Tetragonal NbAu4Ag from first principles

The starting structure is a calculated one from the Alexandria database (agm005907820).

Structure relaxed by r2SCAN in the program VASP. Also run on that structure: the hybrid HSE06 (VASP). Relaxed separately: PBEsol (VASP) and the machine-learned potential PET-MAD-S 1.6.

Computing times, on virtual CPUs of a shared AMD EPYC server
Method | k-points | One run
r2SCAN (VASP) | 12×12×3 | not given
r2SCAN (GPAW) | 12×12×3 | 1.8 min on 6 CPUs
PBEsol (VASP) | 12×12×3 | not given
TPSS (VASP) | 12×12×3 | not given
HSE06 (VASP) | 12×12×4 | not given
PET-MAD-S 1.6 | n/a | under 1 s on 1 CPU
One run is the wall time to compute the 6-atom cell from scratch, at fixed geometry with those k-points, plus any analysis of its bands, orbitals and charges, which differs between methods. HSE06 (VASP) takes its exact exchange from every second k-point along each axis.

HSE06 tends to make a metal's bands too wide and its moments too large, so a GGA is often nearer to measurement. The density of states is a broadened average over interpolated bands, and can be 20% or more from the value at the Fermi level itself.

data_NbAu4Ag
_symmetry_space_group_name_H-M 'P4/mmm'
_symmetry_Int_Tables_number 123
_cell_length_a 2.938
_cell_length_b 2.938
_cell_length_c 12.149
_cell_angle_alpha 90
_cell_angle_beta 90
_cell_angle_gamma 90
loop_
_atom_site_label
_atom_site_fract_x
_atom_site_fract_y
_atom_site_fract_z
Nb1 0 0 0
Ag1 0.5 0.5 0.5
Au1 0 0 0.3345
Au2 0.5 0.5 0.1623

Formation energy (eV/atom): r2SCAN gives −0.112, PBEsol gives −0.112, PET-MAD-S 1.6 gives −0.095
Volume per atom (Å³): r2SCAN gives 17.48, PBEsol gives 16.89, PET-MAD-S 1.6 gives 17.75
Bulk modulus (GPa): PET-MAD-S 1.6 gives 127
Density of states within 0.4 eV of E_F (states/eV per atom): r2SCAN gives 0.45, HSE06 gives 0.36, PBEsol gives 0.47

It has no band gap in r2SCAN, and the states at the Fermi level are mainly Nb d and Au d. It has none in HSE06 either.

At 0 K, PET-MAD-S 1.6 finds no imaginary vibration in a supercell of 24 atoms.